Mn8V3FeAl4 (Pm-3m)

Mn8V3FeAl4 was derived from Co2FeAl (Fm-3m) by replacing Co by Mn, then replacing 75% of the Fe by V in an ordered pattern.

The geometry is from PBEsol (GPAW, 550 eV cutoff) under symmetry constraints. Values from the machine-learned potential PET-OMat-S follow a separate relaxation.

Computing times, on virtual CPUs of a shared Intel Xeon server
Method | k-points | One run
PBEsol (GPAW) | 5×5×5 | 1.9 min on 8 CPUs
mBEEF (VASP) | 5×5×5 | not given
r2SCAN (VASP) | 5×5×5 | not given
PET-OMat-S | n/a | under 1 s on 1 CPU
PBEsol+DMFT (w2dynamics) | 8×8×8 | not given
One run is the wall time to compute the 16-atom cell from scratch, at fixed geometry with those k-points, plus any analysis of its bands, orbitals and charges, which differs between methods. DMFT's k-points and times are for primitive cells, which can have fewer atoms, and one run covers its bands and all the iterations of its loop.

The formation energy's elemental references include antiferromagnetic fcc Mn. The spins were started parallel, and another order may lie lower.

Property | Method and value
Formation energy (eV/atom) | PET-OMat-S gives −0.299
Volume per atom (Å³) | PET-OMat-S gives 12.23
Bulk modulus (GPa) | PET-OMat-S gives 144

Dynamical mean-field theory (PBEsol+DMFT in w2dynamics; U = 6.6 eV and J = 0.82 eV on Fe d; U = 6 eV and J = 0.76 eV on Mn d; U = 4.9 eV and J = 0.64 eV on V d) describes the paramagnet at 600 K. Such results depend on U and J. The paramagnet is a metal whose carriers scatter off the localised d electrons of Fe, so no mass enhancement is given. It has unscreened d moments of up to 2.0 μB.

At 0 K, PET-OMat-S finds no imaginary vibration at the zone centre.

The crystal is cubic (Pm-3m). Its primitive cell in extended XYZ format, in Å:
16
Lattice="0 -5.7283 0 -5.7283 0 0 0 0 -5.7283" pbc="T T T"
Al -2.864 -2.864 -2.864
Al 0 -2.864 0
Al -2.864 0 0
Al 0 0 -2.864
V 0 0 0
V -2.864 0 -2.864
V 0 -2.864 -2.864
Fe -2.864 -2.864 0
Mn -4.281 -4.281 -4.312
Mn -1.448 -4.281 -1.416
Mn -4.281 -1.448 -1.416
Mn -1.448 -1.448 -4.312
Mn -1.448 -1.448 -1.416
Mn -4.281 -1.448 -4.312
Mn -1.448 -4.281 -4.312
Mn -4.281 -4.281 -1.416